Computed properties of Ir6SnPb5 (R32)

This crystal was modelled from IrSn (P63/mmc) by replacing 83.3% of the Sn by Pb in an ordered pattern.

r2SCAN: meta-GGA DFT, gave the structure
PBEsol: plane-wave DFT, relaxed for itself
r2SCAN+SOC: meta-GGA DFT, relaxed for itself

Computing times, on virtual CPUs of a shared AMD EPYC server
Method | k-points | One run
r2SCAN | 5×5×5 | 2.1 min on 1 CPU
PBEsol | 5×5×5 | 63 s on 1 CPU
r2SCAN+SOC | 5×5×5 | 3.2 min on 2 CPUs
One run is the wall time to compute the 12-atom cell from scratch, at fixed geometry with those k-points, plus any analysis of its bands, orbitals and charges, which differs between methods.

The density of states is a broadened average over interpolated bands, and can be 20% or more from the value at the Fermi level itself.

Formation energy (eV/atom): r2SCAN gives 0.117, PBEsol gives 0.215, r2SCAN+SOC gives 0.157
Volume per atom (Å³): r2SCAN gives 20.76, PBEsol gives 20.47, r2SCAN+SOC gives 20.77
Bulk modulus (GPa): PBEsol gives 149
Density of states within 0.4 eV of E_F (states/eV per atom): r2SCAN gives 0.50, PBEsol gives 0.57, r2SCAN+SOC gives 0.59
Shear modulus (GPa): PBEsol gives 51

It has no band gap in r2SCAN, and the states at the Fermi level are mainly Ir d and Pb p.

At 0 K, r2SCAN finds no imaginary vibration at the zone centre. In r2SCAN it is unstable against its elements.

The crystal is trigonal (R32). Its primitive cell in extended XYZ format, in Å:
12
Lattice="-4.1142 0 -5.6642 2.0571 3.563 -5.6642 2.0571 -3.563 -5.6642" pbc="T T T"
Pb -2.072 -1.196 -9.912
Pb 2.057 -1.17 -9.912
Pb 0.015 2.367 -9.912
Pb 0 -2.375 -7.084
Pb 2.057 1.188 -7.076
Sn -2.057 1.188 -7.08
Ir -4.061 0.033 -5.683
Ir -0.055 0.029 -5.683
Ir 0.002 -0.063 -11.347
Ir -0.002 -0.063 -14.142
Ir 0.055 0.029 -2.814
Ir -0.053 0.033 -8.478